Relaxed structures: BiGaO3

A uniaxial stress strained BiGaO3 along [001]. Positive strain is tensile. The atoms and the rest of the lattice relaxed, so that the only stress is the imposed one.

BiGaO3 (Pcca), -2.4% uniaxial strain along [001], relaxed in r2SCAN:
{"group": "Pcca", "cell": {"a": 5.447, "b": 5.19, "c": 9.73}, "sites": [["Bi", "4d", 0.25, 0, 0.387], ["Ga", "4e", 0.25, 0.5, 0.1418], ["O", "4c", 0, 0.3612, 0.75], ["O", "8f", 0.0964, 0.2298, 0.053]]}

BiGaO3 (Pcca), -2.4% uniaxial strain along [001], relaxed in PBEsol:
{"group": "Pcca", "cell": {"a": 5.44, "b": 5.197, "c": 9.663}, "sites": [["Bi", "4d", 0.25, 0, 0.3848], ["Ga", "4e", 0.25, 0.5, 0.1412], ["O", "4c", 0, 0.3548, 0.75], ["O", "8f", 0.0937, 0.2298, 0.0537]]}

BiGaO3 (Pcca), -2.4% uniaxial strain along [001], relaxed in r2SCAN+D4:
{"group": "Pcca", "cell": {"a": 5.428, "b": 5.185, "c": 9.652}, "sites": [["Bi", "4d", 0.25, 0, 0.3853], ["Ga", "4e", 0.25, 0.5, 0.1409], ["O", "4c", 0, 0.3611, 0.75], ["O", "8f", 0.0953, 0.2296, 0.0527]]}

BiGaO3 (Pcca), -1.2% uniaxial strain along [001], relaxed in r2SCAN:
{"group": "Pcca", "cell": {"a": 5.439, "b": 5.165, "c": 9.849}, "sites": [["Bi", "4d", 0.25, 0, 0.3882], ["Ga", "4e", 0.25, 0.5, 0.1422], ["O", "4c", 0, 0.3619, 0.75], ["O", "8f", 0.0968, 0.2305, 0.0525]]}

BiGaO3 (Pcca), -1.2% uniaxial strain along [001], relaxed in PBEsol:
{"group": "Pcca", "cell": {"a": 5.431, "b": 5.172, "c": 9.782}, "sites": [["Bi", "4d", 0.25, 0, 0.386], ["Ga", "4e", 0.25, 0.5, 0.1415], ["O", "4c", 0, 0.3553, 0.75], ["O", "8f", 0.094, 0.2305, 0.053]]}

BiGaO3 (Pcca), -1.2% uniaxial strain along [001], relaxed in r2SCAN+D4:
{"group": "Pcca", "cell": {"a": 5.419, "b": 5.16, "c": 9.771}, "sites": [["Bi", "4d", 0.25, 0, 0.3865], ["Ga", "4e", 0.25, 0.5, 0.1412], ["O", "4c", 0, 0.3617, 0.75], ["O", "8f", 0.0957, 0.2303, 0.0521]]}

BiGaO3 (Pcca), +1.2% uniaxial strain along [001], relaxed in r2SCAN:
{"group": "Pcca", "cell": {"a": 5.426, "b": 5.116, "c": 10.089}, "sites": [["Bi", "4d", 0.25, 0, 0.3907], ["Ga", "4e", 0.25, 0.5, 0.1432], ["O", "4c", 0, 0.363, 0.75], ["O", "8f", 0.0978, 0.2317, 0.0518]]}

BiGaO3 (Pcca), +1.2% uniaxial strain along [001], relaxed in PBEsol:
{"group": "Pcca", "cell": {"a": 5.415, "b": 5.123, "c": 10.02}, "sites": [["Bi", "4d", 0.25, 0, 0.3885], ["Ga", "4e", 0.25, 0.5, 0.1424], ["O", "4c", 0, 0.3561, 0.75], ["O", "8f", 0.0949, 0.2319, 0.0521]]}

BiGaO3 (Pcca), +1.2% uniaxial strain along [001], relaxed in r2SCAN+D4:
{"group": "Pcca", "cell": {"a": 5.405, "b": 5.111, "c": 10.008}, "sites": [["Bi", "4d", 0.25, 0, 0.389], ["Ga", "4e", 0.25, 0.5, 0.1422], ["O", "4c", 0, 0.3629, 0.75], ["O", "8f", 0.0967, 0.2315, 0.0513]]}

BiGaO3 (Pcca), +2.4% uniaxial strain along [001], relaxed in r2SCAN:
{"group": "Pcca", "cell": {"a": 5.421, "b": 5.091, "c": 10.208}, "sites": [["Bi", "4d", 0.25, 0, 0.392], ["Ga", "4e", 0.25, 0.5, 0.1437], ["O", "4c", 0, 0.3635, 0.75], ["O", "8f", 0.0984, 0.2323, 0.0516]]}

BiGaO3 (Pcca), +2.4% uniaxial strain along [001], relaxed in PBEsol:
{"group": "Pcca", "cell": {"a": 5.41, "b": 5.098, "c": 10.139}, "sites": [["Bi", "4d", 0.25, 0, 0.3898], ["Ga", "4e", 0.25, 0.5, 0.143], ["O", "4c", 0, 0.3564, 0.75], ["O", "8f", 0.0955, 0.2325, 0.0518]]}

BiGaO3 (Pcca), +2.4% uniaxial strain along [001], relaxed in r2SCAN+D4:
{"group": "Pcca", "cell": {"a": 5.4, "b": 5.086, "c": 10.127}, "sites": [["Bi", "4d", 0.25, 0, 0.3903], ["Ga", "4e", 0.25, 0.5, 0.1428], ["O", "4c", 0, 0.3634, 0.75], ["O", "8f", 0.0973, 0.2321, 0.051]]}

BiGaO3 (Pcca), +2.4% uniaxial strain along [001], other dimensions held, relaxed in r2SCAN:
{"group": "Pcca", "cell": {"a": 5.432, "b": 5.141, "c": 10.208}, "sites": [["Bi", "4d", 0.25, 0, 0.393], ["Ga", "4e", 0.25, 0.5, 0.1442], ["O", "4c", 0, 0.3635, 0.75], ["O", "8f", 0.0996, 0.2321, 0.0524]]}

BiGaO3 (Pcca), +2.4% uniaxial strain along [001], other dimensions held, relaxed in PBEsol:
{"group": "Pcca", "cell": {"a": 5.422, "b": 5.148, "c": 10.139}, "sites": [["Bi", "4d", 0.25, 0, 0.3909], ["Ga", "4e", 0.25, 0.5, 0.1435], ["O", "4c", 0, 0.3563, 0.75], ["O", "8f", 0.0967, 0.2322, 0.0527]]}

BiGaO3 (Pcca), +2.4% uniaxial strain along [001], other dimensions held, relaxed in r2SCAN+D4:
{"group": "Pcca", "cell": {"a": 5.411, "b": 5.136, "c": 10.127}, "sites": [["Bi", "4d", 0.25, 0, 0.3913], ["Ga", "4e", 0.25, 0.5, 0.1432], ["O", "4c", 0, 0.3633, 0.75], ["O", "8f", 0.0985, 0.2319, 0.0518]]}
